Orthorhombic MgAgAl from first principles

MgAgAl was modelled from MgCuAl (Cmcm) by replacing Cu by Ag.

Method
We optimised the atoms and lattice with plane-wave r2SCAN in our DFT code, keeping the symmetry. For comparison we relaxed it with PBEsol (our DFT code).

Computing times, on virtual CPUs of a shared AMD EPYC server
Method | k-points | One run
r2SCAN (our DFT code) | 10×10×7 | 59 s on 1 CPU
PBEsol (our DFT code) | 10×10×7 | 30 s on 1 CPU
r2SCAN+D3(BJ) (GPAW) | 10×10×7 | not given
HSE06 (our DFT code) | 8×8×6 | 59 s on 4 CPUs
One run is the wall time to compute the 6-atom cell from scratch, at fixed geometry with those k-points, plus any analysis of its bands, orbitals and charges, which differs between methods.

The plasma energy is the unscreened one, from the bands' slopes on the Fermi surface, which was sampled on a fine grid of its own, and not on the k-mesh. It is not the plasmon's energy, which is shifted by transitions between bands. Among metals that have been measured, Drude fits to optical data mostly come within 10% of such values for simple and noble metals. They are up to about 40% lower for transition metals and their compounds, and lower still for strongly correlated ones. The mean over directions is a root mean square. The resistivity is only the part that phonons cause in a perfect, ordered crystal, by the Boltzmann equation with harmonic phonons and no thermal expansion. In tests, half of 74 compounds measured 1.1 to 2 times r2SCAN's value, or 1.2 to 2.1 times PBEsol's, in part from their defects. A quarter measured more, carbides often several times as much, and a few about a third less than was computed. The mean over directions is the inverse of the mean conductivity, and is near a polycrystal's value.

Structure
Orthorhombic, Cmcm (No. 63), with a = 4.343 Å, b = 9.754 Å, c = 5.240 Å
Mg 4c (0, 0.287, 1/4)
Al 4a (0, 0, 0)
Ag 4c (0, 0.584, 1/4)

Stability
At 0 K, r2SCAN finds no imaginary vibration in a supercell of 192 atoms.

Properties
Formation energy (eV/atom): r2SCAN gives −0.103, PBEsol gives −0.137
Volume per atom (Å³): r2SCAN gives 18.49, PBEsol gives 18.31
Resistivity from phonons at 300 K (mean over directions), in μΩ cm: r2SCAN gives 13.0, PBEsol gives 11.5
Drude plasma energy (mean over directions), in eV: r2SCAN gives 6.29, PBEsol gives 6.30

It has no band gap in r2SCAN. It has none in HSE06 either. GAM in the program VASP has no result, as it relaxes the crystal to another structure.